W2CrMo3 (Amm2)

This crystal was modelled from WCr2 (I4/mmm) by replacing 75% of the Cr by Mo in an ordered pattern.

Method
Structure relaxed by r2SCAN in our DFT code. Also run on that structure: RPA@r2SCAN (VASP). Relaxed separately: the hybrid HSE06 (our DFT code) and PBEsol (our DFT code).

Computing times, on virtual CPUs of a shared AMD EPYC server
Method | k-points | One run
r2SCAN (our DFT code) | 9×10×10 | 1.9 min on 1 CPU
PBEsol (our DFT code) | 9×10×10 | 53 s on 1 CPU
revTPSS (VASP) | 9×10×10 | not given
HSE06 (our DFT code) | 7×8×8 | 53 s on 6 CPUs
RPA@r2SCAN (VASP) | n/a | not given
One run is the wall time to compute the 6-atom cell from scratch, at fixed geometry with those k-points, plus any analysis of its bands, orbitals and charges, which differs between methods. The RPA's time for a cell covers about twenty starts of its program, on the primitive cell and several k-meshes, which count as one run.

The properties listed below are for a state with no moment on Cr. The RPA's numerical error is about 5 meV per atom in a crystal with a clear gap and 15 in one without, or at times three times that, so it doesn't resolve smaller differences. Its formation energies count from magnetic elements whose own energies can be 0.1 to 0.2 eV per atom off. HSE06 tends to make a metal's bands too wide and its moments too large, so a GGA is often nearer to measurement. The density of states is a broadened average over interpolated bands, and can be 20% or more from the value at the Fermi level itself. A review of the runs doubts the formation energy from r2SCAN (our DFT code) and HSE06 (our DFT code), as the reference from which the result counts may be unsound.

Structure
The crystal is orthorhombic (Amm2). Its primitive cell in extended XYZ format, in Å:
6
Lattice="-3.1068 3.1068 0 -3.1148 -3.1148 0 1.5574 1.5574 4.6751" pbc="T T T"
Mo 0 0 3.098
Mo -3.111 -0.004 3.1
Mo -1.553 1.553 1.566
Cr -1.557 -1.557 1.549
W 0 0 0.013
W -3.111 -0.004 0.025

Stability
At 0 K, r2SCAN finds no imaginary vibration at the zone centre. In r2SCAN it is unstable against its elements. In RPA@r2SCAN (VASP), at the r2SCAN geometry, this crystal's energy of mixing from WCr2 and WMo2 in the I4/mmm structure is 10.7 meV/atom. Between two structures, the frozen 4f shell of W can add up to 5 meV per atom for each 1% by which their volumes differ.

Properties
Formation energy (eV/atom): r2SCAN gives 0.090, HSE06 gives 0.220, PBEsol gives 0.043, RPA@r2SCAN gives 0.034
Volume per atom (Å³): r2SCAN gives 15.08, HSE06 gives 14.91, PBEsol gives 14.82
Bulk modulus (GPa): PBEsol gives 291
Density of states within 0.4 eV of E_F (states/eV per atom): r2SCAN gives 0.58, HSE06 gives 0.44, PBEsol gives 0.65
Shear modulus (GPa): PBEsol gives 133
Debye temperature from elasticity (K): PBEsol gives 429

It has no band gap in r2SCAN, and the states at the Fermi level are mainly Mo d, Cr d and W d. It has none in HSE06 either.